Crystal record: NaLi2CuMoSe4 (P-42m)

This crystal was derived from NaCu3TiSe4 (P-43m) by replacing 66.7% of the Cu by Li in an ordered pattern, then replacing Ti by Mo.

The geometry is from PBE (GPAW, 550 eV cutoff) under symmetry constraints. Values from the machine-learned potential PET-OMat-S follow a separate relaxation.

Computing times, on virtual CPUs of a shared server
Method | k-points | One run
PBE (GPAW) | 5×6×5 | 2.5 min on 4 CPUs
HSE06 (VASP) | 3×3×3 | not given
PET-OMat-S | n/a | under 1 s on 1 CPU
One run is the wall time to compute the 9-atom cell from scratch, at fixed geometry with those k-points, plus any analysis of its bands, orbitals and charges, which differs between methods.

The density of states is a broadened average over interpolated bands, and can be 20% or more from the value at the Fermi level itself. The orbitals' densities at the program's own Fermi level add up to more than the PBE density of states. Two such values in three are over 10% too low, and some by half. Bulk NaLi2CuMoSe4 was computed with parallel spins. At its relaxed geometry under PBE, one antiparallel start ends about 25 meV per magnetic atom lower, so the moment, gap and stability given are not the ground state's.

The crystal is tetragonal, P-42m (No. 111), with a = 6.301 Å, c = 5.835 Å. Its sites are Na 1b (1/2, 1/2, 1/2); Mo 1a (0, 0, 0); Li 2e (0, 1/2, 0); Cu 1c (0, 0, 1/2); Se 4n (0.223, 0.223, 0.759).

Formation energy (eV/atom): PBE gives −0.652, PET-OMat-S gives −0.662
Spin moment per atom (μB): PBE gives 0.22
Volume per atom (Å³): PBE gives 25.74, PET-OMat-S gives 25.00
Density of states at E_F (states/eV per atom): PBE gives 0.26

It has no band gap in PBE, and the states at the Fermi level are mainly Mo d.

At 0 K, PET-OMat-S finds almost no stiffness against one strain.